Relaxed structures: RhIn2S4

In RhIn2S4, one S atom in 16 (next to 3 In and 1 Rh) was replaced by N, P or Cl. All runs used one cell of 28 atoms, in which the atoms and the lattice relaxed.

RhIn2S4 (Imma), relaxed in r2SCAN:
{"group": "Imma", "cell": {"a": 7.456, "b": 7.724, "c": 10.35}, "sites": [["In", "4a", 0, 0, 0], ["In", "4e", 0, 0.25, 0.6378], ["Rh", "4c", 0.25, 0.25, 0.25], ["S", "8h", 0, 0.0476, 0.2484], ["S", "8i", 0.2379, 0.25, 0.0186]]}

RhIn2S4 (Imma), relaxed in PBEsol:
{"group": "Imma", "cell": {"a": 7.412, "b": 7.674, "c": 10.309}, "sites": [["In", "4a", 0, 0, 0], ["In", "4e", 0, 0.25, 0.6375], ["Rh", "4c", 0.25, 0.25, 0.25], ["S", "8h", 0, 0.0516, 0.2484], ["S", "8i", 0.2379, 0.25, 0.0209]]}

RhIn2S4 (Imma), relaxed in HSE06:
{"group": "Imma", "cell": {"a": 7.448, "b": 7.721, "c": 10.307}, "sites": [["In", "4a", 0, 0, 0], ["In", "4e", 0, 0.25, 0.6377], ["Rh", "4c", 0.25, 0.25, 0.25], ["S", "8h", 0, 0.0503, 0.2485], ["S", "8i", 0.2367, 0.25, 0.0192]]}

N substituting for S (next to 3 In and 1 Rh) in RhIn2S4 (Imma), 1 in 16, relaxed in r2SCAN:
28
Lattice="-7.3844 0 0.0495 0 -7.5677 0 -0.0703 0 10.3207" pbc="T T T"
S -1.858 -1.892 0.16
N -5.837 -1.892 0.307
In -3.51 -5.676 1.317
S -0.04 -3.417 2.535
Rh -5.59 -1.892 2.483
Rh -1.891 -1.892 2.544
S -0.04 -0.367 2.535
S -3.727 -3.486 2.573
S -3.727 -0.298 2.573
In -0.091 -5.676 3.742
S -5.473 -1.892 4.866
S -1.942 -1.892 4.95
In -3.735 -3.772 5.202
In -3.735 -0.012 5.202
S -5.51 -5.676 5.4
S -1.994 -5.676 5.421
In -7.33 -1.892 6.559
S -3.772 -7.307 7.807
S -7.415 -7.225 7.804
Rh -5.558 -5.676 7.791
Rh -1.892 -5.676 7.811
S -7.415 -4.126 7.804
S -3.772 -4.044 7.807
In -4.208 -1.892 9.338
S -5.612 -5.676 10.185
S -1.62 -5.676 10.154
In -7.264 -3.61 10.343
In -7.264 -0.173 10.343

N substituting for S (next to 3 In and 1 Rh) in RhIn2S4 (Imma), 1 in 16, relaxed in PBEsol:
28
Lattice="-7.3414 0 0.0633 0 -7.5158 0 -0.0893 0 10.2833" pbc="T T T"
S -1.853 -1.879 0.185
N -5.802 -1.879 0.352
In -3.476 -5.637 1.323
S -0.047 -3.378 2.525
Rh -5.56 -1.879 2.488
Rh -1.886 -1.879 2.543
S -0.047 -0.38 2.525
S -3.713 -3.426 2.57
S -3.713 -0.332 2.57
In -0.117 -5.637 3.739
S -5.45 -1.879 4.831
S -1.934 -1.879 4.915
In -3.724 -3.745 5.189
In -3.724 -0.013 5.189
S -5.494 -5.637 5.408
S -1.998 -5.637 5.429
In -7.284 -1.879 6.543
S -7.387 -7.154 7.79
S -3.757 -7.22 7.784
Rh -5.542 -5.637 7.768
Rh -1.897 -5.637 7.781
S -7.387 -4.12 7.79
S -3.757 -4.053 7.784
In -4.213 -1.879 9.311
S -5.59 -5.637 10.133
S -1.621 -5.637 10.097
In -7.243 -3.589 10.318
In -7.243 -0.169 10.318

N substituting for S (next to 3 In and 1 Rh) in RhIn2S4 (Imma), 1 in 16, relaxed in HSE06:
28
Lattice="-7.3503 0 0.0916 0 -7.5575 0 -0.1287 0 10.3213" pbc="T T T"
S -1.855 -1.889 0.181
N -5.802 -1.889 0.31
In -3.469 -5.668 1.327
Rh -5.542 -1.889 2.473
Rh -1.872 -1.889 2.549
S -3.687 -3.503 2.601
S -7.371 -3.368 2.608
S -7.371 -0.411 2.608
S -3.687 -0.276 2.601
In -0.218 -5.668 3.727
S -5.445 -1.889 4.834
S -1.937 -1.889 4.956
In -3.753 -3.772 5.227
In -3.753 -0.007 5.227
S -5.556 -5.668 5.442
S -2.051 -5.668 5.509
In -7.253 -1.889 6.602
S -3.837 -7.304 7.833
S -0.111 -7.185 7.771
Rh -5.61 -5.668 7.831
S -0.111 -4.151 7.771
S -3.837 -4.033 7.833
Rh -1.959 -5.668 7.865
In -4.249 -1.889 9.348
S -5.641 -5.668 10.211
S -1.646 -5.668 10.188
In -7.28 -3.597 10.38
In -7.28 -0.181 10.38

P substituting for S (next to 3 In and 1 Rh) in RhIn2S4 (Imma), 1 in 16, relaxed in r2SCAN:
28
Lattice="-7.4766 0 0.0084 0 -7.6293 0 -0.0119 0 10.4542" pbc="T T T"
S -1.805 -1.907 0.199
P -5.752 -1.907 0.286
In -3.694 -5.722 1.357
S -3.756 -3.475 2.637
S -0.024 -3.481 2.607
Rh -5.623 -1.907 2.617
Rh -1.894 -1.907 2.61
S -3.756 -0.339 2.637
S -0.024 -0.333 2.607
In -0.016 -5.722 3.845
S -1.97 -1.907 4.994
S -5.534 -1.907 5.081
In -3.756 -3.804 5.232
In -3.756 -0.011 5.232
S -5.521 -5.722 5.446
S -1.979 -5.722 5.442
In -0.038 -1.907 6.636
S -7.481 -7.255 7.835
S -3.724 -7.322 7.812
Rh -5.587 -5.722 7.837
Rh -1.871 -5.722 7.831
S -7.481 -4.189 7.835
S -3.724 -4.122 7.812
In -3.825 -1.907 9.173
S -5.664 -5.722 10.237
S -1.729 -5.722 10.23
In -7.434 -3.783 10.432
In -7.434 -0.032 10.432

P substituting for S (next to 3 In and 1 Rh) in RhIn2S4 (Imma), 1 in 16, relaxed in PBEsol:
28
Lattice="-7.4273 0 0.0104 0 -7.576 0 -0.0146 0 10.4168" pbc="T T T"
S -1.794 -1.894 0.223
P -5.711 -1.894 0.303
In -3.67 -5.682 1.353
S -3.733 -3.418 2.63
S -0.024 -3.429 2.593
Rh -5.588 -1.894 2.621
Rh -1.881 -1.894 2.601
S -3.733 -0.37 2.63
S -0.024 -0.359 2.593
In -0.019 -5.682 3.834
S -5.5 -1.894 5.035
S -1.953 -1.894 4.955
In -3.73 -3.779 5.214
In -3.73 -0.009 5.214
S -1.965 -5.682 5.45
S -5.49 -5.682 5.452
In -0.033 -1.894 6.608
S -7.433 -7.181 7.814
S -3.705 -7.24 7.785
Rh -5.555 -5.682 7.809
Rh -1.863 -5.682 7.804
S -7.433 -4.183 7.814
S -3.705 -4.124 7.785
In -3.801 -1.894 9.139
S -5.629 -5.682 10.177
S -1.722 -5.682 10.168
In -7.39 -3.759 10.396
In -7.39 -0.029 10.396

P substituting for S (next to 3 In and 1 Rh) in RhIn2S4 (Imma), 1 in 16, relaxed in HSE06:
28
Lattice="-7.4594 0 0.002 0 -7.6162 0 -0.0029 0 10.4174" pbc="T T T"
S -1.788 -1.904 0.19
P -5.743 -1.904 0.272
In -3.69 -5.712 1.342
S -3.75 -3.469 2.619
S -0.023 -3.445 2.593
Rh -5.612 -1.904 2.601
Rh -1.892 -1.904 2.581
S -0.023 -0.364 2.593
S -3.75 -0.339 2.619
In -0.008 -5.712 3.834
S -1.968 -1.904 4.947
S -5.516 -1.904 5.043
In -3.743 -3.792 5.213
In -3.743 -0.016 5.213
S -5.495 -5.712 5.442
S -1.975 -5.712 5.442
In -0.046 -1.904 6.626
S -3.705 -7.32 7.784
S -7.453 -7.197 7.803
Rh -5.563 -5.712 7.82
Rh -1.862 -5.712 7.819
S -7.453 -4.228 7.803
S -3.705 -4.104 7.784
In -3.8 -1.904 9.145
S -5.65 -5.712 10.201
S -1.71 -5.712 10.2
In -7.403 -3.774 10.38
In -7.403 -0.034 10.38

Cl substituting for S (next to 3 In and 1 Rh) in RhIn2S4 (Imma), 1 in 16, relaxed in r2SCAN:
28
Lattice="-7.4208 0 -0.0503 0 -7.7461 0 0.0673 0 10.4518" pbc="T T T"
In -0.071 -7.706 0.064
In -0.071 -3.914 0.064
Cl -5.538 -1.937 0.09
S -1.723 -1.937 0.255
In -3.781 -5.81 1.473
S -3.721 -3.497 2.641
S 0.011 -3.512 2.614
Rh -5.565 -1.937 2.636
Rh -1.854 -1.937 2.626
S -3.721 -0.376 2.641
S 0.011 -0.361 2.614
In -0.005 -5.81 3.802
S -5.527 -1.937 5.007
S -1.964 -1.937 4.974
In -3.732 -7.733 5.208
In -3.732 -3.886 5.208
S -5.505 -5.81 5.413
S -1.924 -5.81 5.428
In -0.096 -1.937 6.717
S -3.708 -7.364 7.775
Rh -5.567 -5.81 7.835
Rh -1.842 -5.81 7.836
S -3.708 -4.255 7.775
S 0.05 -7.358 7.928
S 0.05 -4.261 7.928
In -2.679 -1.937 8.34
S -5.628 -5.81 10.224
S -1.792 -5.81 10.252

Cl substituting for S (next to 3 In and 1 Rh) in RhIn2S4 (Imma), 1 in 16, relaxed in PBEsol:
28
Lattice="-7.3847 0 -0.0396 0 -7.6993 0 0.0523 0 10.3818" pbc="T T T"
In -0.078 -7.659 0.068
In -0.078 -3.89 0.068
Cl -5.495 -1.925 0.134
S -1.725 -1.925 0.273
In -3.766 -5.774 1.466
S -7.37 -3.449 2.562
S -3.693 -3.45 2.627
Rh -5.531 -1.925 2.607
Rh -1.837 -1.925 2.618
S -7.37 -0.4 2.562
S -3.693 -0.4 2.627
In -0.015 -5.774 3.766
S -5.482 -1.925 4.941
S -1.955 -1.925 4.956
In -3.715 -7.677 5.177
In -3.715 -3.872 5.177
S -5.492 -5.774 5.405
S -1.922 -5.774 5.419
In -0.057 -1.925 6.651
S -3.71 -7.286 7.734
S -3.71 -4.263 7.734
Rh -5.561 -5.774 7.786
Rh -1.854 -5.774 7.789
S 0.016 -7.295 7.871
S 0.016 -4.254 7.871
In -2.715 -1.925 8.293
S -5.622 -5.774 10.143
S -1.801 -5.774 10.166

Cl substituting for S (next to 3 In and 1 Rh) in RhIn2S4 (Imma), 1 in 16, relaxed in HSE06:
28
Lattice="-7.4036 0 -0.0861 0 -7.768 0 0.1175 0 10.4343" pbc="T T T"
In -0.092 -7.695 0.064
In -0.092 -3.957 0.064
Cl -5.52 -1.942 0.137
S -1.688 -1.942 0.254
In -3.833 -5.826 1.506
S 0.026 -3.534 2.605
S -3.69 -3.435 2.63
Rh -5.538 -1.942 2.626
Rh -1.838 -1.942 2.624
S -3.69 -0.449 2.63
S 0.026 -0.35 2.605
In -7.345 -5.826 3.711
S -1.948 -1.942 4.939
S -5.495 -1.942 4.986
In -3.689 -7.758 5.169
In -3.689 -3.893 5.169
S -5.435 -5.826 5.369
S -1.884 -5.826 5.392
In -0.115 -1.942 6.704
S -3.649 -7.365 7.725
S -3.649 -4.286 7.725
S -7.306 -7.359 7.823
Rh -5.515 -5.826 7.777
Rh -1.791 -5.826 7.797
S -7.306 -4.293 7.823
In -2.623 -1.942 8.33
S -5.585 -5.826 10.137
S -1.77 -5.826 10.206
